Relaxed structures: Te

In pure Te, every Te atom was replaced by S or Se. Each began in the structure of Te, and the atoms and the lattice relaxed within its symmetry.

Te (P3121), relaxed in PBEsol+D4:
{"group": "P3_121", "cell": {"a": 4.236, "c": 5.955}, "sites": [["Te", "3a", 0, 0.2903, "2/3"]]}

Te (P3121), relaxed in r2SCAN+D3(BJ)-ATM:
{"group": "P3_121", "cell": {"a": 4.501, "c": 5.931}, "sites": [["Te", "3a", 0, 0.2618, "2/3"]]}

S (P3121), relaxed in r2SCAN+D3(BJ)-ATM:
{"group": "P3_121", "cell": {"a": 4.464, "c": 4.395}, "sites": [["S", "3a", 0, 0.189, "2/3"]]}

Se (P3121), relaxed in PBEsol+D4:
{"group": "P3_121", "cell": {"a": 3.926, "c": 5.136}, "sites": [["Se", "3a", 0, 0.2577, "2/3"]]}
